Relaxed structures: LaAg5F8

In LaAg5F8, every Ag atom was replaced by Li, Cu or Au. Each began in the structure of LaAg5F8, and the atoms and the lattice relaxed within its symmetry.

LaAg5F8 (I-4m2), relaxed in HSE06:
{"group": "I-4m2", "cell": {"a": 7.665, "c": 7.551}, "sites": [["Ag", "2a", 0, 0, 0], ["Ag", "8i", 0, 0.2468, 0.3372], ["F", "8i", 0, 0.2027, 0.6615], ["F", "8i", 0, 0.318, 0.0246], ["La", "2d", 0, 0.5, 0.75]]}

LaAg5F8 (I-4m2), relaxed in r2SCANh+SOC:
{"group": "I-4m2", "cell": {"a": 7.56, "c": 7.479}, "sites": [["Ag", "2a", 0, 0, 0], ["Ag", "8i", 0, 0.2484, 0.3326], ["F", "8i", 0, 0.1997, 0.6561], ["F", "8i", 0, 0.3155, 0.0221], ["La", "2d", 0, 0.5, 0.75]]}

LaLi5F8 (I-4m2), relaxed in PBEsol:
{"group": "I-4m2", "cell": {"a": 6.843, "c": 6.544}, "sites": [["F", "8i", 0, 0.1807, 0.6508], ["F", "8i", 0, 0.2975, 0.0734], ["La", "2d", 0, 0.5, 0.75], ["Li", "2a", 0, 0, 0], ["Li", "8i", 0, 0.2273, 0.3528]]}

LaLi5F8 (I-4m2), relaxed in r2SCAN:
{"group": "I-4m2", "cell": {"a": 6.856, "c": 6.549}, "sites": [["F", "8i", 0, 0.18, 0.6497], ["F", "8i", 0, 0.2954, 0.0746], ["La", "2d", 0, 0.5, 0.75], ["Li", "2a", 0, 0, 0], ["Li", "8i", 0, 0.2244, 0.3522]]}

LaLi5F8 (I-4m2), relaxed in r2SCANh+SOC:
{"group": "I-4m2", "cell": {"a": 6.85, "c": 6.524}, "sites": [["F", "8i", 0, 0.1799, 0.6495], ["F", "8i", 0, 0.2949, 0.0744], ["La", "2d", 0, 0.5, 0.75], ["Li", "2a", 0, 0, 0], ["Li", "8i", 0, 0.2229, 0.3517]]}

LaCu5F8 (I-4m2), unstable to distortion according to a learned potential, relaxed in PBEsol (doubtful: two programs disagree under PBEsol):
{"group": "I-4m2", "cell": {"a": 8.101, "c": 6.417}, "sites": [["Cu", "2a", 0, 0, 0], ["Cu", "8i", 0, 0.2694, 0.7302], ["F", "8i", 0, 0.2548, 0.0161], ["F", "8i", 0, 0.2567, 0.4479], ["La", "2c", 0, 0.5, 0.25]]}

LaCu5F8 (I-4m2), unstable to distortion according to a learned potential, relaxed in r2SCAN (doubtful: two programs disagree under PBEsol):
{"group": "I-4m2", "cell": {"a": 7.964, "c": 6.479}, "sites": [["Cu", "2a", 0, 0, 0], ["Cu", "8i", 0, 0.2582, 0.716], ["F", "8i", 0, 0.2442, 0.4339], ["F", "8i", 0, 0.2603, 0.0007], ["La", "2c", 0, 0.5, 0.25]]}

LaCu5F8 (I-4m2), unstable to distortion according to a learned potential, relaxed in r2SCANh+SOC:
{"group": "I-4m2", "cell": {"a": 7.859, "c": 6.488}, "sites": [["Cu", "2a", 0, 0, 0], ["Cu", "8i", 0, 0.2468, 0.296], ["F", "8i", 0, 0.2353, 0.58], ["F", "8i", 0, 0.2657, 0.0121], ["La", "2d", 0, 0.5, 0.75]]}

LaAu5F8 (I-4m2), unstable to distortion according to a learned potential, relaxed in PBEsol:
{"group": "I-4m2", "cell": {"a": 8.939, "c": 6.656}, "sites": [["Au", "2a", 0, 0, 0], ["Au", "8i", 0, 0.2675, 0.7636], ["F", "8i", 0, 0.2738, 0.4649], ["F", "8i", 0, 0.2761, 0.0659], ["La", "2c", 0, 0.5, 0.25]]}

LaAu5F8 (I-4m2), unstable to distortion according to a learned potential, relaxed in r2SCAN:
{"group": "I-4m2", "cell": {"a": 8.707, "c": 6.74}, "sites": [["Au", "2a", 0, 0, 0], ["Au", "8i", 0, 0.258, 0.7327], ["F", "8i", 0, 0.2538, 0.4348], ["F", "8i", 0, 0.2845, 0.0329], ["La", "2c", 0, 0.5, 0.25]]}

LaAu5F8 (I-4m2), unstable to distortion according to a learned potential, relaxed in r2SCANh+SOC:
{"group": "I-4m2", "cell": {"a": 8.77, "c": 6.718}, "sites": [["Au", "2a", 0, 0, 0], ["Au", "8i", 0, 0.2597, 0.7377], ["F", "8i", 0, 0.2587, 0.4407], ["F", "8i", 0, 0.2829, 0.037], ["La", "2c", 0, 0.5, 0.25]]}

LaAu5F8 (I-4m2), held on the lattice of LaAg5F8, relaxed in HSE06:
{"group": "I-4m2", "cell": {"a": 7.672, "c": 7.539}, "sites": [["Au", "2a", 0, 0, 0], ["Au", "8i", 0, 0.2457, 0.2992], ["F", "8i", 0, 0.2311, 0.5894], ["F", "8i", 0, 0.2999, 0.0078], ["La", "2d", 0, 0.5, 0.75]]}

LaAu5F8 (I-4m2), held on the lattice of LaAg5F8, relaxed in PBEsol:
{"group": "I-4m2", "cell": {"a": 7.572, "c": 7.33}, "sites": [["Au", "2a", 0, 0, 0], ["Au", "8i", 0, 0.2467, 0.2965], ["F", "8i", 0, 0.2217, 0.5913], ["F", "8i", 0, 0.3007, 0.997], ["La", "2d", 0, 0.5, 0.75]]}

LaAu5F8 (I-4m2), held on the lattice of LaAg5F8, relaxed in r2SCAN:
{"group": "I-4m2", "cell": {"a": 7.568, "c": 7.463}, "sites": [["Au", "2a", 0, 0, 0], ["Au", "8i", 0, 0.2462, 0.2992], ["F", "8i", 0, 0.2194, 0.5955], ["F", "8i", 0, 0.3023, 0.0001], ["La", "2d", 0, 0.5, 0.75]]}

LaAu5F8 (I-4m2), held on the lattice of LaAg5F8, relaxed in r2SCANh+SOC:
{"group": "I-4m2", "cell": {"a": 7.558, "c": 7.487}, "sites": [["Au", "2a", 0, 0, 0], ["Au", "8i", 0, 0.2448, 0.2976], ["F", "8i", 0, 0.2232, 0.59], ["F", "8i", 0, 0.3022, 0.003], ["La", "2d", 0, 0.5, 0.75]]}
